NaSeH (Pbcm)

NaSeH was built from NaOH (Pbcm) by replacing O by Se.

We optimised the atoms and lattice with plane-wave PBEsol in VASP, keeping the symmetry. We then ran the hybrid PBE0@PBE (GPAW) and r2SCAN (VASP) on the result. For comparison we relaxed it with the machine-learned potential SevenNet-l3i5.

Computing times, on virtual CPUs of a shared server
Method | k-points | One run
PBEsol (VASP) | 7×4×4 | not given
r2SCAN (VASP) | 7×4×4 | not given
PBE0@PBE (GPAW) | 4×2×2 | 2.7 min on 4 CPUs
SevenNet-l3i5 | n/a | under 1 s on 1 CPU
One run is the wall time to compute the 12-atom cell from scratch, at fixed geometry with those k-points, plus any analysis of its bands, orbitals and charges, which differs between methods.

A machine-learned potential finds that this structure, once disturbed, distorts and gains at least 12 meV per atom.

data_NaSeH
_symmetry_space_group_name_H-M 'Pbcm'
_symmetry_Int_Tables_number 57
_cell_length_a 3.836
_cell_length_b 7.496
_cell_length_c 7.824
_cell_angle_alpha 90
_cell_angle_beta 90
_cell_angle_gamma 90
loop_
_atom_site_label
_atom_site_fract_x
_atom_site_fract_y
_atom_site_fract_z
H1 0.373 0.0229 0.25
Se1 0.2676 0.4438 0.25
Na1 0.2275 0.75 0

Property | Method and value
Band gap (eV) | PBEsol gives 2.20, PBE0@PBE gives 4.02, r2SCAN gives 2.98
Formation energy (eV/atom) | PBEsol gives −0.574, SevenNet-l3i5 gives −0.547
Volume per atom (Å³) | PBEsol gives 18.75, SevenNet-l3i5 gives 20.41
Harmonic-mean electron mass (m_e) | PBEsol gives 0.261

In PBEsol the gap is direct; the valence edge is mainly Se p; the conduction edge is mainly Se s and Na s. Local-orbital RPBE in the program SIESTA disagrees on the volume per atom, giving 22.08 Å³.

At 0 K, SevenNet-l3i5 finds it unstable, with imaginary vibration at the zone centre (down to 94i cm⁻¹).